Monoclinic Ga2B2N3As from first principles

Ga2B2N3As was modelled from Ga2Al2N3P (Cm; itself made from GaN by substitution) by replacing P by As, then replacing Al by B.

How was it computed?
Our DFT code relaxed the cell in r2SCAN, with our DFT code's soft PAW datasets, plane waves to 500 eV, Gaussian smearing of 0.1 eV. A copy was also relaxed with the hybrid HSE06 (our DFT code) and PBEsol (our DFT code).

Computing times, on virtual CPUs of a shared AMD EPYC server
Method | k-points | One run
r2SCAN (our DFT code) | 12×8×12 | 3.4 min on 1 CPU
PBEsol (our DFT code) | 12×8×12 | 2.1 min on 1 CPU
TPSS (VASP) | 12×8×12 | not given
TASK (VASP) | 12×8×12 | not given
HSE06 (our DFT code) | 11×8×11 | 88 s on 8 CPUs
One run is the wall time to compute the 8-atom cell from scratch, at fixed geometry with those k-points, plus any analysis of its bands, orbitals and charges, which differs between methods.

A machine-learned potential finds that this structure, once disturbed, distorts and gains at least 54 meV per atom.

Where are the atoms?
The crystal is monoclinic, Cm (No. 8), with a = 11.465 Å, b = 3.092 Å, c = 5.397 Å, β = 117.9°. Its sites are N 2a (0.8047, 0, 0.104), 2a (0.5586, 0, 0.192), 2a (0.3229, 0, 0.703); B 2a (0.2649, 0, 0.919), 2a (0.4888, 0, 0.868); As 2a (0.0633, 0, 0.755); Ga 2a (0.7552, 0, 0.422), 2a (0.9916, 0, 0.287).

What is known of its stability?
At 0 K, r2SCAN finds it unstable, with imaginary vibration at the zone centre (down to 300i cm⁻¹).

What does the calculation predict?
Property | Method and value
Band gap (eV) | r2SCAN gives 0.33, HSE06 gives 0.93, PBEsol gives 0.00
Formation energy (eV/atom) | r2SCAN gives −0.297, HSE06 gives −0.235, PBEsol gives −0.286
Volume per atom (Å³) | r2SCAN gives 10.57, HSE06 gives 10.51, PBEsol gives 10.51
Harmonic-mean electron mass (m_e) | r2SCAN gives 0.267, HSE06 gives 0.294

In r2SCAN the valence edge is mainly As p, N p and B p; the conduction edge is mainly Ga s and N s.